Relaxed structures: Ge3C

One point defect at a time was put into Ge3C: Ge-on-C antisite; Ge vacancy (next to 1 C); C-on-Ge antisite (next to 3 C). The perfect cell has 28 atoms. Its lattice was held, and the atoms relaxed.

A neutral Ge-on-C antisite in Ge3C (R3m), 28-atom cell, relaxed in r2SCAN (VASP):
{"group": "R3", "cell": {"a": 9.6, "c": 18.146}, "sites": [["C", "9b", 0.0382, 0.8092, 0.5965], ["C", "9b", 0.15, 0.4383, 0.9255], ["Ge", "3a", 0, 0, 0.292], ["Ge", "3a", 0, 0, 0.428], ["Ge", "3a", 0, 0, 0.7972], ["Ge", "3a", 0, 0, 0.9269], ["Ge", "9b", 0.0455, 0.8107, 0.487], ["Ge", "9b", 0.0505, 0.8063, 0.095], ["Ge", "9b", 0.0548, 0.7841, 0.9625], ["Ge", "9b", 0.1359, 0.4174, 0.4262], ["Ge", "9b", 0.1378, 0.4266, 0.2937], ["Ge", "9b", 0.1462, 0.4301, 0.8155]]}

A neutral Ge-on-C antisite in Ge3C (R3m), 28-atom cell, relaxed in PBEsol (GPAW):
{"group": "R3", "cell": {"a": 9.546, "c": 18.279}, "sites": [["C", "9b", 0.0442, 0.2283, 0.4551], ["C", "9b", 0.1432, 0.7047, 0.7836], ["Ge", "3a", 0, 0, 0.2876], ["Ge", "3a", 0, 0, 0.4229], ["Ge", "3a", 0, 0, 0.7871], ["Ge", "3a", 0, 0, 0.9168], ["Ge", "9b", 0.0436, 0.2401, 0.0879], ["Ge", "9b", 0.0503, 0.2372, 0.5643], ["Ge", "9b", 0.0534, 0.2514, 0.956], ["Ge", "9b", 0.1161, 0.7218, 0.4189], ["Ge", "9b", 0.14, 0.718, 0.287], ["Ge", "9b", 0.144, 0.7115, 0.8924]]}

A neutral Ge vacancy (next to 1 C) in Ge3C (R3m), 28-atom cell, relaxed in r2SCAN (VASP):
{"group": "R3", "cell": {"a": 9.6, "c": 18.146}, "sites": [["C", "3a", 0, 0, 0.9324], ["C", "9b", 0.0538, 0.8115, 0.5918], ["C", "9b", 0.1413, 0.4248, 0.9267], ["Ge", "3a", 0, 0, 0.2913], ["Ge", "3a", 0, 0, 0.4272], ["Ge", "9b", 0.0444, 0.8177, 0.9591], ["Ge", "9b", 0.0627, 0.814, 0.0942], ["Ge", "9b", 0.0666, 0.8129, 0.4828], ["Ge", "9b", 0.145, 0.4161, 0.8169], ["Ge", "9b", 0.1459, 0.4311, 0.2931], ["Ge", "9b", 0.1791, 0.0321, 0.7623]]}

A neutral Ge vacancy (next to 1 C) in Ge3C (R3m), 28-atom cell, relaxed in PBEsol (GPAW):
{"group": "R3", "cell": {"a": 9.546, "c": 18.279}, "sites": [["C", "3a", 0, 0, 0.7838], ["C", "9b", 0.0497, 0.241, 0.454], ["C", "9b", 0.1446, 0.7198, 0.7884], ["Ge", "3a", 0, 0, 0.2878], ["Ge", "3a", 0, 0, 0.4235], ["Ge", "9b", 0.0308, 0.1759, 0.9518], ["Ge", "9b", 0.0489, 0.2366, 0.0873], ["Ge", "9b", 0.0613, 0.2504, 0.5635], ["Ge", "9b", 0.1461, 0.7295, 0.288], ["Ge", "9b", 0.1482, 0.7361, 0.897], ["Ge", "9b", 0.1501, 0.7113, 0.4229]]}

A neutral C-on-Ge antisite (next to 3 C) in Ge3C (R3m), 28-atom cell, relaxed in r2SCAN (VASP):
{"group": "R3", "cell": {"a": 9.6, "c": 18.146}, "sites": [["C", "3a", 0, 0, 0.3562], ["C", "3a", 0, 0, 0.7174], ["C", "9b", 0.0507, 0.818, 0.0212], ["C", "9b", 0.1837, 0.4798, 0.3588], ["Ge", "3a", 0, 0, 0.248], ["Ge", "3a", 0, 0, 0.8384], ["Ge", "9b", 0.0448, 0.8046, 0.5201], ["Ge", "9b", 0.046, 0.7966, 0.3863], ["Ge", "9b", 0.047, 0.8164, 0.9099], ["Ge", "9b", 0.1359, 0.4279, 0.8608], ["Ge", "9b", 0.1475, 0.4229, 0.7236], ["Ge", "9b", 0.1524, 0.4437, 0.2493]]}

A neutral C-on-Ge antisite (next to 3 C) in Ge3C (R3m), 28-atom cell, relaxed in PBEsol (GPAW):
{"group": "R3", "cell": {"a": 9.546, "c": 18.279}, "sites": [["C", "3a", 0, 0, 0.0707], ["C", "3a", 0, 0, 0.7167], ["C", "9b", 0.0377, 0.1798, 0.7372], ["C", "9b", 0.153, 0.7179, 0.0721], ["Ge", "3a", 0, 0, 0.1783], ["Ge", "3a", 0, 0, 0.5915], ["Ge", "9b", 0.0412, 0.2208, 0.8453], ["Ge", "9b", 0.042, 0.2396, 0.2348], ["Ge", "9b", 0.0582, 0.2439, 0.3719], ["Ge", "9b", 0.1284, 0.7145, 0.7106], ["Ge", "9b", 0.1352, 0.7117, 0.5768], ["Ge", "9b", 0.1524, 0.713, 0.1823]]}
